Relaxed structures: InAlPAs

One point defect at a time was put into InAlPAs: As-on-P antisite; As vacancy; Al-on-As antisite. The perfect cell has 32 atoms. Its lattice was held, and the atoms relaxed.

InAlPAs (Cc), relaxed in PBEsol (GPAW):
{"group": "Cc", "cell": {"a": 8.162, "b": 8.161, "c": 7.034, "beta": 125.16}, "sites": [["Al", "4a", 0.0053, 0.3815, 0.7498], ["As", "4a", 0.1379, 0.1376, 0], ["In", "4a", 0.494, 0.3701, 0.7501], ["P", "4a", 0.1129, 0.3876, 0.5]]}

A neutral As-on-P antisite in InAlPAs (Cc), 32-atom cell, relaxed in PBEsol (GPAW):
32
Lattice="8.162 0 0.0218 -4.0656 8.161 5.7402 -4.0656 -8.161 5.7402" pbc="T T T"
In 7.159 -1.065 1.422
Al 3.069 -0.97 1.403
As 5.005 -1.126 2.893
As 1.131 -0.914 2.883
As 0.922 2.955 2.876
P 5.208 3.16 2.888
Al 5.069 -3.118 4.331
In -3.001 1.061 4.303
Al 5.068 5.047 4.323
In 1.083 5.138 4.293
In 1.079 -3.062 4.358
Al 0.981 1.017 4.369
P -0.895 -7.234 5.73
As 2.966 -7.033 5.744
P 3.167 4.99 5.742
As -1.1 5.195 5.728
P 3.185 -3.172 5.775
As -1.121 -2.965 5.764
P -0.922 0.929 5.769
As 2.982 1.13 5.777
In -0.953 -5.15 7.191
Al 3.037 -5.058 7.202
In -5.033 -1.062 7.176
Al -1.045 -0.967 7.19
In -0.955 3.035 7.195
Al 3.036 3.124 7.202
As 0.938 -1.124 8.628
P -2.939 -0.917 8.614
As -3.146 2.961 8.616
P 1.142 3.164 8.631
Al -3.074 0.973 10.038
In -7.065 1.058 10.043

A neutral As vacancy in InAlPAs (Cc), 32-atom cell, spin-polarized, relaxed in PBEsol (GPAW):
31
Lattice="8.162 0 0.0218 -4.0656 8.161 5.7402 -4.0656 -8.161 5.7402" pbc="T T T"
In -0.911 -1.07 1.37
Al 3.09 -0.664 1.563
As 5.065 -1.169 2.86
P 1.157 -0.952 2.866
P 5.213 3.096 2.897
As 0.911 2.987 2.96
Al 5.05 -3.193 4.294
In 1.109 -3.097 4.3
Al 0.979 0.943 4.338
In -2.979 1.003 4.35
Al -3.023 4.867 4.454
In 0.874 5.084 4.647
P -0.931 -7.175 5.634
As 2.974 -7.032 5.747
As -1.107 -2.929 5.719
P 3.189 -3.179 5.774
P -0.893 0.943 5.814
As 2.972 1.098 5.787
P 3.196 4.949 5.787
In -1.042 3.466 6.636
In -0.984 -5.093 7.215
Al 3.062 -5.066 7.221
In -5.01 -1.082 7.214
Al -1.037 -0.997 7.292
Al 3.023 3.104 7.258
As -3.026 2.969 8.481
P 0.978 3.19 8.462
As 0.999 -1.254 8.736
P -2.958 -1.028 8.734
In 1.02 1.089 9.938
Al -3.032 0.987 9.983

A neutral Al-on-As antisite in InAlPAs (Cc), 32-atom cell, spin-polarized, relaxed in PBEsol (GPAW):
32
Lattice="8.162 0 0.0218 -4.0656 8.161 5.7402 -4.0656 -8.161 5.7402" pbc="T T T"
In -0.944 -1.043 1.449
Al 3.035 -0.863 1.515
P 5.176 3.124 2.836
As 5.031 -1.121 2.906
P 1.13 -0.901 2.914
As 0.926 2.972 2.89
Al 4.955 5.026 4.207
Al 5.068 -3.132 4.317
In 1.092 -3.03 4.314
Al 0.988 0.988 4.337
In -2.993 1.071 4.314
In 1.079 5.147 4.379
P -0.902 -7.24 5.726
As -1.11 -2.952 5.728
P -0.904 0.902 5.741
As 2.982 -7.041 5.761
P 3.183 -3.165 5.759
As 2.982 1.126 5.765
P 3.203 5.001 5.795
Al -1.197 5.218 5.791
In -0.988 -5.135 7.142
Al 3.044 -5.047 7.195
In -5.011 -1.063 7.172
Al -1.061 -0.969 7.162
In -0.926 3.004 7.162
Al -5.102 3.099 7.202
As 0.93 -1.11 8.584
P -2.924 -0.934 8.624
As -3.113 2.941 8.63
P 1.157 3.137 8.637
In -7.067 1.039 10.042
Al -3.065 0.951 10.059
